Computed properties of HfZrTiSiSe8 (I-4)

This crystal was derived from HfZrTi2O8 (I-4; itself made from ZrO2 by substitution) by replacing 50% of the Ti by Si in an ordered pattern, then replacing O by Se.

GPAW relaxed the cell in PBEsol, with GPAW's PBE PAW data sets, plane waves to 800 eV, Gaussian smearing of 0.02 eV. A copy was also relaxed with the machine-learned potential MACE-MPA-0+D3(BJ) and r2SCAN (VASP).

Computing times, on virtual CPUs of a shared Intel Xeon server
Method | k-points | One run
PBEsol (GPAW) | 6×6×6 | 4.3 min on 8 CPUs
r2SCAN (VASP) | 6×6×6 | not given
HSE06 (VASP) | 3×3×3 | not given
MACE-MPA-0+D3(BJ) | n/a | under 1 s on 1 CPU
One run is the wall time to compute the 12-atom cell from scratch, at fixed geometry with those k-points, plus any analysis of its bands, orbitals and charges, which differs between methods.

A machine-learned potential finds that this structure, once disturbed, distorts and gains at least 28 meV per atom.

The crystal is tetragonal (I-4). Its primitive cell in POSCAR format:
HfZrTiSiSe8
1.0
-3.1307 3.1307 6.705
3.1307 -3.1307 6.705
3.1307 3.1307 -6.705
Se Si Ti Zr Hf
8 1 1 1 1
Direct
0.4656 0.4848 0.6215
0.7019 0.6718 0.5618
0.1559 0.5344 0.0192
0.8599 0.2981 0.9698
0.8633 0.8441 0.3785
0.1099 0.1401 0.4382
0.5152 0.1367 0.9808
0.3282 0.8901 0.0302
0 0 0
0.25 0.75 0.5
0.5 0.5 0
0.75 0.25 0.5

Hf has 8 Se at 2.62 to 2.96 Å; Zr has 8 Se at 2.77 to 2.79 Å; Ti has 8 Se at 2.48 to 3.16 Å.

At 0 K, MACE-MPA-0+D3(BJ) finds it unstable against strain.

Property | Method and value
Band gap (eV) | PBEsol gives 0.18, r2SCAN gives 0.45
Formation energy (eV/atom) | PBEsol gives −0.869, MACE-MPA-0+D3(BJ) gives −0.884, r2SCAN gives −0.993
Volume per atom (Å³) | PBEsol gives 21.91, MACE-MPA-0+D3(BJ) gives 21.95, r2SCAN gives 22.60

The PBEsol gap is so narrow that the bands may be crossed or inverted.